MnFeNi5Ga (Amm2)

MnFeNi5Ga was built from MnFe6Ga (P-6m2) by replacing 83.3% of the Fe by Ni in an ordered pattern.

The DFT code relaxed the cell in PBEsol, with the DFT code's soft PAW datasets, plane waves to 420 eV, Gaussian smearing of 0.1 eV. A copy was also relaxed with the machine-learned potential PET-OMat-S and r2SCAN.

Computing times, on virtual CPUs of a shared AMD EPYC server
Method | k-points | One run
PBEsol | 8×8×9 | 2.5 min on 1 CPU
r2SCAN | 8×8×9 | 2.2 min on 1 CPU
PET-OMat-S | n/a | under 1 s on 1 CPU
One run is the wall time to compute the 8-atom cell from scratch, at fixed geometry with those k-points, plus any analysis of its bands, orbitals and charges, which differs between methods.

The formation energy's elemental references include antiferromagnetic fcc Mn. The density of states is a broadened average over interpolated bands, and can be 20% or more from the value at the Fermi level itself. Bulk MnFeNi5Ga was computed with parallel spins. At its relaxed geometry under PBEsol, the lower of two antiparallel starts ends within 15 meV per magnetic atom, so the true order is left open.

Orthorhombic, Amm2 (No. 38), with a = 4.090 Å, b = 4.988 Å, c = 8.620 Å
Mn 2a (0, 0, 0.001)
Fe 2a (0, 0, 0.507)
Ni 4d (0, 0.252, 0.252), 2b (1/2, 0, 0.832), 4e (1/2, 0.253, 0.081)
Ga 2b (1/2, 0, 0.327)

Property | PBEsol | PET-OMat-S | r2SCAN
Formation energy (eV/atom) | −0.117 | −0.138 | n/a
Spin moment per atom (μB) | 0.89 | n/a | 1.19
Volume per atom (Å³) | 10.99 | 11.49 | n/a
Bulk modulus (GPa) | 187 | 104 | n/a
Density of states within 0.4 eV of E_F (states/eV per atom) | 1.08 | n/a | 0.67
Shear modulus (GPa) | 78 | 65 | n/a
Debye temperature from elasticity (K) | 442 | 404 | n/a

It has no band gap in PBEsol.

At 0 K, PBEsol finds no imaginary vibration at the zone centre. Its PBEsol energy of mixing from MnFe6Ga and MnNi6Ga in the P-6m2 structure is +30 meV/atom.